Relaxed structures: IrO2

In IrO2, one Ir atom in 8 was replaced by Cr, Ga or In. All runs used one cell of 24 atoms, in which the atoms and the lattice relaxed.

Cr substituting for Ir in IrO2 (Pa-3), 1 in 8, spin-polarized, relaxed in r2SCAN:
{"group": "R-3", "cell": {"a": 6.89, "c": 16.817}, "sites": [["Cr", "3a", 0, 0, 0], ["Ir", "3b", 0, 0, 0.5], ["Ir", "9d", 0, 0.5, 0.5], ["Ir", "9e", 0, 0.5, 0], ["O", "6c", 0, 0, 0.1739], ["O", "6c", 0, 0, 0.3252], ["O", "18f", 0.0343, 0.767, 0.4418], ["O", "18f", 0.0345, 0.7692, 0.9423]]}

Cr substituting for Ir in IrO2 (Pa-3), 1 in 8, spin-polarized, relaxed in PBEsol (doubtful):
{"group": "R-3", "cell": {"a": 6.85, "c": 16.753}, "sites": [["Cr", "3a", 0, 0, 0], ["Ir", "3b", 0, 0, 0.5], ["Ir", "9d", 0, 0.5, 0.5], ["Ir", "9e", 0, 0.5, 0], ["O", "6c", 0, 0, 0.1744], ["O", "6c", 0, 0, 0.3249], ["O", "18f", 0.033, 0.2615, 0.9428], ["O", "18f", 0.0349, 0.2676, 0.4417]]}

Ga substituting for Ir in IrO2 (Pa-3), 1 in 8, relaxed in r2SCAN:
{"group": "R-3", "cell": {"a": 6.892, "c": 16.844}, "sites": [["Ga", "3a", 0, 0, 0], ["Ir", "3b", 0, 0, 0.5], ["Ir", "9d", 0, 0.5, 0.5], ["Ir", "9e", 0, 0.5, 0], ["O", "6c", 0, 0, 0.1733], ["O", "6c", 0, 0, 0.3253], ["O", "18f", 0.0337, 0.2674, 0.4415], ["O", "18f", 0.0341, 0.2681, 0.9417]]}

Ga substituting for Ir in IrO2 (Pa-3), 1 in 8, relaxed in PBEsol:
{"group": "R-3", "cell": {"a": 6.872, "c": 16.797}, "sites": [["Ga", "3a", 0, 0, 0], ["Ir", "3b", 0, 0, 0.5], ["Ir", "9d", 0, 0.5, 0.5], ["Ir", "9e", 0, 0.5, 0], ["O", "6c", 0, 0, 0.1731], ["O", "6c", 0, 0, 0.3252], ["O", "18f", 0.033, 0.766, 0.4414], ["O", "18f", 0.0338, 0.7648, 0.9415]]}

In substituting for Ir in IrO2 (Pa-3), 1 in 8, relaxed in r2SCAN:
{"group": "R-3", "cell": {"a": 6.995, "c": 16.885}, "sites": [["In", "3a", 0, 0, 0], ["Ir", "3b", 0, 0, 0.5], ["Ir", "9d", 0, 0.5, 0.5], ["Ir", "9e", 0, 0.5, 0], ["O", "6c", 0, 0, 0.1686], ["O", "6c", 0, 0, 0.3264], ["O", "18f", 0.0303, 0.2666, 0.4415], ["O", "18f", 0.0369, 0.2842, 0.9394]]}

In substituting for Ir in IrO2 (Pa-3), 1 in 8, relaxed in PBEsol:
{"group": "R-3", "cell": {"a": 6.964, "c": 16.866}, "sites": [["In", "3a", 0, 0, 0], ["Ir", "3b", 0, 0, 0.5], ["Ir", "9d", 0, 0.5, 0.5], ["Ir", "9e", 0, 0.5, 0], ["O", "6c", 0, 0, 0.1689], ["O", "6c", 0, 0, 0.3264], ["O", "18f", 0.0298, 0.7637, 0.4415], ["O", "18f", 0.0367, 0.7523, 0.9391]]}
